Relaxed structures: WMoAs2Br2

Superlattices of WMoAs2Br2 and WMoP2Br2 were built with (0001) interfaces. Each has n planes of As and then n of P, and n was varied. Each stands free: its atoms and lattice relaxed, so the two kinds of layer share one in-plane lattice. The two pure crystals are given unstrained, in the same structure.

WMoAs2Br2 (P3m1), relaxed in rev-vdW-DF2 (Quantum ESPRESSO):
{"group": "P3m1", "cell": {"a": 3.281, "c": 13.213}, "sites": [["As", "1a", 0, 0, 0.3831], ["As", "1c", "2/3", "1/3", 0.882], ["Br", "1a", 0, 0, 0.1157], ["Br", "1c", "2/3", "1/3", 0.6164], ["Mo", "1a", 0, 0, 0.7505], ["W", "1c", "2/3", "1/3", 0.2522]]}

WMoAsPBr2 (P3m1), 1 + 1 superlattice, relaxed in rev-vdW-DF2 (Quantum ESPRESSO):
{"group": "P3m1", "cell": {"a": 3.256, "c": 12.925}, "sites": [["As", "1c", "2/3", "1/3", 0.3836], ["Br", "1a", 0, 0, 0.6185], ["Br", "1c", "2/3", "1/3", 0.1089], ["Mo", "1c", "2/3", "1/3", 0.758], ["P", "1a", 0, 0, 0.8814], ["W", "1a", 0, 0, 0.2496]]}

WMoAsPBr2 (P3m1), 1 + 1 superlattice, relaxed in r2SCAN+rVV10 (VASP):
{"group": "P3m1", "cell": {"a": 3.26, "c": 12.998}, "sites": [["As", "1c", "2/3", "1/3", 0.3816], ["Br", "1a", 0, 0, 0.6197], ["Br", "1c", "2/3", "1/3", 0.1115], ["Mo", "1c", "2/3", "1/3", 0.7577], ["P", "1a", 0, 0, 0.8793], ["W", "1a", 0, 0, 0.2501]]}

WMoAsPBr2 (P3m1), 2 + 2 superlattice, relaxed in r2SCAN+D3(BJ) (VASP):
{"group": "P3m1", "cell": {"a": 3.254, "c": 25.856}, "sites": [["As", "1a", 0, 0, 0.9388], ["As", "1c", "2/3", "1/3", 0.1931], ["Br", "1a", 0, 0, 0.3116], ["Br", "1a", 0, 0, 0.8038], ["Br", "1c", "2/3", "1/3", 0.0574], ["Br", "1c", "2/3", "1/3", 0.5574], ["Mo", "1c", "2/3", "1/3", 0.381], ["Mo", "1c", "2/3", "1/3", 0.8724], ["P", "1a", 0, 0, 0.4419], ["P", "1c", "2/3", "1/3", 0.6881], ["W", "1a", 0, 0, 0.1271], ["W", "1a", 0, 0, 0.6277]]}

WMoAsPBr2 (P3m1), 2 + 2 superlattice, relaxed in rev-vdW-DF2 (Quantum ESPRESSO):
{"group": "P3m1", "cell": {"a": 3.256, "c": 25.832}, "sites": [["As", "1a", 0, 0, 0.9388], ["As", "1c", "2/3", "1/3", 0.1941], ["Br", "1a", 0, 0, 0.3117], ["Br", "1a", 0, 0, 0.8024], ["Br", "1c", "2/3", "1/3", 0.0566], ["Br", "1c", "2/3", "1/3", 0.5566], ["Mo", "1c", "2/3", "1/3", 0.3816], ["Mo", "1c", "2/3", "1/3", 0.8715], ["P", "1a", 0, 0, 0.4432], ["P", "1c", "2/3", "1/3", 0.6888], ["W", "1a", 0, 0, 0.1271], ["W", "1a", 0, 0, 0.6276]]}

WMoAsPBr2 (P3m1), 2 + 2 superlattice, relaxed in r2SCAN+rVV10 (VASP):
{"group": "P3m1", "cell": {"a": 3.26, "c": 25.997}, "sites": [["As", "1a", 0, 0, 0.9385], ["As", "1c", "2/3", "1/3", 0.1928], ["Br", "1a", 0, 0, 0.3119], ["Br", "1a", 0, 0, 0.804], ["Br", "1c", "2/3", "1/3", 0.0577], ["Br", "1c", "2/3", "1/3", 0.5576], ["Mo", "1c", "2/3", "1/3", 0.381], ["Mo", "1c", "2/3", "1/3", 0.8724], ["P", "1a", 0, 0, 0.4417], ["P", "1c", "2/3", "1/3", 0.6878], ["W", "1a", 0, 0, 0.1271], ["W", "1a", 0, 0, 0.6276]]}

WMoP2Br2 (P3m1), relaxed in rev-vdW-DF2 (Quantum ESPRESSO):
{"group": "P3m1", "cell": {"a": 3.232, "c": 12.632}, "sites": [["Br", "1a", 0, 0, 0.1107], ["Br", "1c", "2/3", "1/3", 0.6118], ["Mo", "1a", 0, 0, 0.7559], ["P", "1a", 0, 0, 0.3825], ["P", "1c", "2/3", "1/3", 0.8819], ["W", "1c", "2/3", "1/3", 0.2572]]}

WMoP2Br2 (P3m1), relaxed in r2SCAN+rVV10 (VASP):
{"group": "P3m1", "cell": {"a": 3.237, "c": 12.719}, "sites": [["Br", "1a", 0, 0, 0.1131], ["Br", "1c", "2/3", "1/3", 0.6138], ["Mo", "1a", 0, 0, 0.7558], ["P", "1a", 0, 0, 0.3802], ["P", "1c", "2/3", "1/3", 0.88], ["W", "1c", "2/3", "1/3", 0.2571]]}
